Relaxed structures: Pt7Sn3

Films of Pt7Sn3 with (100) faces were cut to different thicknesses. Each has the bulk's composition, and bare surfaces. Indices refer to the conventional cell of the ordered crystal (C2/m). On the cubic axes of the simpler crystal in which Sn and Pt aren't told apart, (100) is of the type {110}. The in-plane lattice was held at the bulk's, and all atoms relaxed.

Pt7Sn3 (C2/m), relaxed in r2SCAN:
{"group": "C2/m", "cell": {"a": 15.635, "b": 3.94, "c": 5.579, "beta": 99.87}, "sites": [["Pt", "2a", 0, 0, 0], ["Pt", "4i", 0.0948, 0.5, 0.7939], ["Pt", "4i", 0.0961, 0.5, 0.2988], ["Pt", "4i", 0.2077, 0, 0.6486], ["Sn", "2c", 0, 0, 0.5], ["Sn", "4i", 0.1879, 0, 0.1284]]}

Pt7Sn3 (C2/m), relaxed in r2SCAN+SOC:
{"group": "C2/m", "cell": {"a": 15.622, "b": 3.94, "c": 5.576, "beta": 99.95}, "sites": [["Pt", "2a", 0, 0, 0], ["Pt", "4i", 0.0943, 0.5, 0.7926], ["Pt", "4i", 0.0964, 0.5, 0.2983], ["Pt", "4i", 0.2075, 0, 0.648], ["Sn", "2c", 0, 0, 0.5], ["Sn", "4i", 0.188, 0, 0.1275]]}

The (100) surface of Pt7Sn3 (C2/m), 7.6 Å film, relaxed in r2SCAN:
10
Lattice="3.9402 0 0 0 5.5798 0 0 0 19.279" pbc="T T F"
Sn 1.97 1.347 6.667
Pt 1.97 4.137 6.87
Pt 0 2.719 8.073
Pt 0 5.554 8.073
Pt 1.97 1.347 9.639
Sn 1.97 4.137 9.639
Pt 0 2.719 11.206
Pt 0 5.554 11.206
Pt 1.97 4.137 12.409
Sn 1.97 1.347 12.612

The (100) surface of Pt7Sn3 (C2/m), 7.6 Å film, relaxed in PBEsol:
10
Lattice="3.9333 0 0 0 5.566 0 0 0 19.279" pbc="T T F"
Sn 1.967 1.343 6.701
Pt 1.967 4.126 6.898
Pt 0 2.715 8.103
Pt 0 5.538 8.104
Pt 1.967 1.343 9.639
Sn 1.967 4.126 9.639
Pt 0 2.715 11.175
Pt 0 5.538 11.176
Pt 1.967 4.126 12.381
Sn 1.967 1.343 12.578

The (100) surface of Pt7Sn3 (C2/m), 7.6 Å film, relaxed in r2SCAN+SOC:
10
Lattice="3.9403 0 0 0 5.5762 0 0 0 19.279" pbc="T T F"
Sn 1.97 1.346 6.671
Pt 1.97 4.134 6.876
Pt 0 2.719 8.08
Pt 0 5.549 8.08
Pt 1.97 1.346 9.639
Sn 1.97 4.134 9.639
Pt 0 2.719 11.199
Pt 0 5.549 11.199
Pt 1.97 4.134 12.403
Sn 1.97 1.346 12.608

The (100) surface of Pt7Sn3 (C2/m), 15.2 Å film, relaxed in r2SCAN:
20
Lattice="3.9402 0 0 0 5.5798 0 0 0 26.871" pbc="T T F"
Sn 1.97 1.358 6.618
Pt 1.97 4.207 6.857
Pt 0 2.709 7.921
Pt 0 5.539 8.125
Pt 1.97 1.452 9.527
Sn 1.97 4.15 9.65
Pt 0 5.574 11.006
Pt 0 2.793 11.079
Sn 1.97 1.148 12.459
Pt 1.97 3.876 12.826
Pt 0 0.164 14.045
Sn 0 2.892 14.412
Pt 1.97 1.247 15.792
Pt 1.97 4.046 15.865
Sn 0 5.47 17.221
Pt 0 2.589 17.344
Pt 1.97 4.081 18.746
Pt 1.97 1.331 18.95
Pt 0 5.413 20.014
Sn 0 2.682 20.253

The (100) surface of Pt7Sn3 (C2/m), 15.2 Å film, relaxed in r2SCAN+SOC:
20
Lattice="3.9403 0 0 0 5.5762 0 0 0 26.871" pbc="T T F"
Sn 1.97 1.372 6.639
Pt 1.97 4.207 6.871
Pt 0 2.732 7.961
Pt 0 5.555 8.119
Pt 1.97 1.445 9.54
Sn 1.97 4.155 9.66
Pt 0 5.574 11.01
Pt 0 2.796 11.075
Sn 1.97 1.152 12.463
Pt 1.97 3.878 12.825
Pt 0 0.16 14.046
Sn 0 2.885 14.408
Pt 1.97 1.242 15.796
Pt 1.97 4.04 15.862
Sn 0 5.459 17.211
Pt 0 2.593 17.331
Pt 1.97 4.059 18.752
Pt 1.97 1.306 18.91
Pt 0 5.407 20.001
Sn 0 2.666 20.233

The (100) surface of Pt7Sn3 (C2/m), 22.8 Å film, relaxed in r2SCAN:
30
Lattice="3.9402 0 0 0 5.5798 0 0 0 34.4631" pbc="T T F"
Sn 1.97 1.39 6.569
Pt 1.97 4.239 6.803
Pt 0 2.742 7.87
Pt 0 5.569 8.068
Pt 1.97 1.476 9.47
Sn 1.97 4.175 9.602
Pt 0 0.034 10.943
Pt 0 2.821 11.011
Sn 1.97 1.133 12.422
Pt 1.97 3.86 12.766
Pt 0 0.157 14.02
Sn 0 2.884 14.354
Pt 1.97 1.287 15.767
Pt 1.97 4.11 15.754
Pt 0 2.694 17.232
Sn 0 5.483 17.232
Pt 1.97 1.277 18.709
Pt 1.97 4.1 18.696
Sn 0 2.503 20.109
Pt 0 5.23 20.443
Pt 1.97 1.527 21.697
Sn 1.97 4.254 22.041
Pt 0 2.566 23.452
Pt 0 5.353 23.52
Sn 1.97 1.212 24.862
Pt 1.97 3.911 24.993
Pt 0 5.398 26.395
Pt 0 2.645 26.594
Pt 1.97 1.148 27.66
Sn 1.97 3.997 27.894

The (100) surface of Pt7Sn3 (C2/m), 22.8 Å film, relaxed in PBEsol:
30
Lattice="3.9333 0 0 0 5.566 0 0 0 34.4631" pbc="T T F"
Sn 1.967 1.358 6.717
Pt 1.967 4.177 6.958
Pt 0 2.722 8.06
Pt 0 5.54 8.173
Pt 1.967 1.412 9.599
Sn 1.967 4.119 9.721
Pt 0 5.53 11.043
Pt 0 2.746 11.134
Sn 1.967 1.129 12.502
Pt 1.967 3.886 12.812
Pt 0 0.125 14.085
Sn 0 2.871 14.375
Pt 1.967 1.301 15.764
Pt 1.967 4.11 15.783
Pt 0 2.687 17.232
Sn 0 5.47 17.232
Pt 1.967 1.264 18.68
Pt 1.967 4.073 18.699
Sn 0 2.503 20.088
Pt 0 5.249 20.378
Pt 1.967 1.488 21.651
Sn 1.967 4.245 21.961
Pt 0 2.627 23.329
Pt 0 5.41 23.42
Sn 1.967 1.255 24.742
Pt 1.967 3.962 24.865
Pt 0 5.4 26.29
Pt 0 2.651 26.403
Pt 1.967 1.197 27.505
Sn 1.967 4.016 27.746

The (100) surface of Pt7Sn3 (C2/m), 22.8 Å film, relaxed in r2SCAN+SOC:
30
Lattice="3.9403 0 0 0 5.5762 0 0 0 34.4631" pbc="T T F"
Sn 1.97 1.398 6.589
Pt 1.97 4.231 6.82
Pt 0 2.76 7.912
Pt 0 0.005 8.06
Pt 1.97 1.465 9.485
Sn 1.97 4.176 9.615
Pt 0 0.03 10.95
Pt 0 2.819 11.014
Sn 1.97 1.138 12.427
Pt 1.97 3.864 12.771
Pt 0 0.155 14.026
Sn 0 2.879 14.354
Pt 1.97 1.282 15.774
Pt 1.97 4.104 15.755
Pt 0 2.692 17.232
Sn 0 5.48 17.232
Pt 1.97 1.279 18.708
Pt 1.97 4.101 18.689
Sn 0 2.505 20.109
Pt 0 5.228 20.437
Pt 1.97 1.519 21.692
Sn 1.97 4.246 22.037
Pt 0 2.564 23.449
Pt 0 5.353 23.513
Sn 1.97 1.208 24.849
Pt 1.97 3.919 24.978
Pt 0 5.379 26.403
Pt 0 2.624 26.551
Pt 1.97 1.153 27.644
Sn 1.97 3.986 27.874
